Magnetic moments of Mn2CoWO6 (R3)

The starting structure is that of Mn2FeWO6 (R3), with the Mn on one of its sites replaced by Co, and Fe replaced by Mn.

Method
VASP relaxed the atoms and the lattice in PBE+U, with PBE PAW potentials (O, Mn_pv, Co, W_sv), a 520 eV cutoff, Gaussian smearing of 0.05 eV, U = 3.9 eV on Mn d, U = 3.32 eV on Co d, U = 6.2 eV on W d and 5×5×5 k-points along the computed cell's own vectors. r2SCAN was run once at that geometry, with no U, from the same starting spins. The spins are collinear and spin–orbit coupling is left out, so no moment has an orbital part. An atom's moment is the part within a sphere round it, so the atoms' moments needn't add up to the cell's. In a test, such moments on V to Ni lay typically 0.2 to 0.4 μB from measured ordered moments. In a test, a search of spin orders like the one below ended with antiparallel spins for three in four known antiferromagnets, and with parallel ones for seven in eight ferromagnets.

Computing times, on virtual CPUs of a shared Intel Xeon server
Method | k-points | Work | Runs | Total CPU time
PBE+U (VASP) | 5×5×5 | 1 cell of 10 atoms, relaxed | 14 | 1.8 h
r2SCAN (VASP) | 5×5×5 | 1 cell of 10 atoms, fixed geometry | 1 | 36 min
A total includes any relaxation, mostly from another method's geometry, and further runs for band edges, spin states, other properties or references, whose cells and meshes can differ.

The PBE+U formation energy is against the pure elements, each relaxed by the same method but with no U on Mn, Co or W. It includes the fitted corrections of Wang et al. (2021) that the Materials Project uses: −0.687 eV for each O, −1.668 eV for each Mn, −1.638 eV for each Co and −4.438 eV for each W. In a test on known compounds, such values lay typically 0.05 eV per atom from measured enthalpies, and over 0.18 in one case of ten. It doesn't show whether the crystal is stable against other compounds.

Structure
The crystal is trigonal, R3 (No. 146, hexagonal axes), with a = 5.312 Å, c = 14.415 Å. These and the sites are of the conventional cell, and the computed one has 10 atoms.

Element | Site | Position | Spin moment in PBE+U (μB) | Spin moment in r2SCAN (μB)
O | 9b | 0.6650, 0.0416, 0.2384 | −0.01 | 0.00
O | 9b | 0.0349, 0.3280, 0.0616 | −0.01 | 0.00
Mn | 3a | 0, 0, 0.7847 | 4.59 | 4.48
Mn | 3a | 0, 0, 0.5045 | 4.60 | 4.48
Co | 3a | 0, 0, 0.2898 | −2.69 | −2.63
W | 3a | 0, 0, 0.9932 | 0.19 | 0.25

Results
Property | Method and value
Net spin moment of the 10-atom cell | PBE+U gives 7.00 μB, r2SCAN gives 7.00 μB
Formation energy | PBE+U gives −1.984 eV/atom
Volume | PBE+U gives 11.74 Å³ per atom

In PBE+U the state given has antiparallel spins that don't cancel, and a gap at the computed k-points. Its spins started with sizes of 5 μB on Mn and 4 μB on Co. The crystal was first relaxed from a start with parallel spins, and two other patterns of signs were then tried at that geometry. The lower lay 39 meV per atom of Co or Mn below the first state, so it was relaxed in its turn and was taken further. The first had parallel spins, with a net moment of 13.00 μB for this cell. An order that wasn't tried may lie lower. While the symmetry was kept, the lowest of these states had partly filled d levels and no gap. So it was relaxed again with no symmetry, which lets the d orbitals fill otherwise. That lowered it by 83 meV per atom, and gave the structure and values here. The orders weren't compared again. Any distortions of under 0.02 Å were then averaged out.